Relaxed structures: NbGaF6

Biaxial strain was applied to NbGaF6 in the (0001) plane. Positive strain is tensile. Indices refer to the conventional cell of the ordered crystal (P312). The atoms and the rest of the lattice relaxed, so that the only stress is the imposed one.

NbGaF6 (P312), relaxed in r2SCAN (our DFT code) (doubtful: it relaxed to a cell whose proportions differ from the given one's by over 8%):
{"group": "P312", "cell": {"a": 5.296, "c": 5.813}, "sites": [["F", "6l", 0.0413, 0.3745, 0.308], ["Ga", "1a", 0, 0, 0], ["Nb", "1d", "1/3", "2/3", 0.5]]}

NbGaF6 (P312), relaxed in rMS-RPBEl (VASP):
{"group": "P312", "cell": {"a": 5.884, "c": 5.641}, "sites": [["F", "6l", 0.0747, 0.3956, 0.3016], ["Ga", "1a", 0, 0, 0], ["Nb", "1d", "1/3", "2/3", 0.5]]}

NbGaF6 (P312), -0.8% biaxial strain in the (0001) plane, relaxed in PBEsol (our DFT code) (doubtful):
{"group": "P312", "cell": {"a": 5.572, "c": 5.494}, "sites": [["F", "6l", 0.0587, 0.3852, 0.2979], ["Ga", "1a", 0, 0, 0], ["Nb", "1d", "1/3", "2/3", 0.5]]}

NbGaF6 (P312), -0.8% biaxial strain in the (0001) plane, relaxed in r2SCAN (our DFT code) (doubtful: it relaxed to a cell whose proportions differ from the given one's by over 8%):
{"group": "P312", "cell": {"a": 5.257, "c": 5.848}, "sites": [["F", "6l", 0.0391, 0.3728, 0.3089], ["Ga", "1a", 0, 0, 0], ["Nb", "1d", "1/3", "2/3", 0.5]]}

NbGaF6 (P312), -0.8% biaxial strain in the (0001) plane, relaxed in rMS-RPBEl (VASP):
{"group": "P312", "cell": {"a": 5.837, "c": 5.672}, "sites": [["F", "6l", 0.0722, 0.394, 0.3026], ["Ga", "1a", 0, 0, 0], ["Nb", "1d", "1/3", "2/3", 0.5]]}

NbGaF6 (P312), +0.8% biaxial strain in the (0001) plane, relaxed in PBEsol (our DFT code) (doubtful):
{"group": "P312", "cell": {"a": 5.662, "c": 5.41}, "sites": [["F", "6l", 0.0638, 0.3885, 0.2951], ["Ga", "1a", 0, 0, 0], ["Nb", "1d", "1/3", "2/3", 0.5]]}

NbGaF6 (P312), +0.8% biaxial strain in the (0001) plane, relaxed in r2SCAN (our DFT code) (doubtful: it relaxed to a cell whose proportions differ from the given one's by over 8%):
{"group": "P312", "cell": {"a": 5.342, "c": 5.771}, "sites": [["F", "6l", 0.0439, 0.3766, 0.3068], ["Ga", "1a", 0, 0, 0], ["Nb", "1d", "1/3", "2/3", 0.5]]}

NbGaF6 (P312), +0.8% biaxial strain in the (0001) plane, relaxed in rMS-RPBEl (VASP):
{"group": "P312", "cell": {"a": 5.932, "c": 5.619}, "sites": [["F", "6l", 0.0772, 0.3971, 0.301], ["Ga", "1a", 0, 0, 0], ["Nb", "1d", "1/3", "2/3", 0.5]]}

NbGaF6 (P312), +1.6% biaxial strain in the (0001) plane, relaxed in PBEsol (our DFT code) (doubtful):
{"group": "P312", "cell": {"a": 5.707, "c": 5.368}, "sites": [["F", "6l", 0.0664, 0.3901, 0.2937], ["Ga", "1a", 0, 0, 0], ["Nb", "1d", "1/3", "2/3", 0.5]]}

NbGaF6 (P312), +1.6% biaxial strain in the (0001) plane, relaxed in r2SCAN (our DFT code) (doubtful: it relaxed to a cell whose proportions differ from the given one's by over 8%):
{"group": "P312", "cell": {"a": 5.384, "c": 5.732}, "sites": [["F", "6l", 0.0462, 0.3785, 0.3057], ["Ga", "1a", 0, 0, 0], ["Nb", "1d", "1/3", "2/3", 0.5]]}

NbGaF6 (P312), +1.6% biaxial strain in the (0001) plane, relaxed in rMS-RPBEl (VASP):
{"group": "P312", "cell": {"a": 5.979, "c": 5.593}, "sites": [["F", "6l", 0.0798, 0.3986, 0.3001], ["Ga", "1a", 0, 0, 0], ["Nb", "1d", "1/3", "2/3", 0.5]]}

NbGaF6 (P312), +1.6% biaxial strain in the (0001) plane, other dimensions held, relaxed in PBEsol (our DFT code) (doubtful):
{"group": "P312", "cell": {"a": 5.707, "c": 5.452}, "sites": [["F", "6l", 0.0681, 0.3891, 0.2963], ["Ga", "1a", 0, 0, 0], ["Nb", "1d", "1/3", "2/3", 0.5]]}

NbGaF6 (P312), +1.6% biaxial strain in the (0001) plane, other dimensions held, relaxed in r2SCAN (our DFT code) (doubtful: it relaxed to a cell whose proportions differ from the given one's by over 8%):
{"group": "P312", "cell": {"a": 5.384, "c": 5.81}, "sites": [["F", "6l", 0.048, 0.3772, 0.3079], ["Ga", "1a", 0, 0, 0], ["Nb", "1d", "1/3", "2/3", 0.5]]}

NbGaF6 (P312), +1.6% biaxial strain in the (0001) plane, other dimensions held, relaxed in rMS-RPBEl (VASP):
{"group": "P312", "cell": {"a": 5.979, "c": 5.644}, "sites": [["F", "6l", 0.0805, 0.3983, 0.3016], ["Ga", "1a", 0, 0, 0], ["Nb", "1d", "1/3", "2/3", 0.5]]}
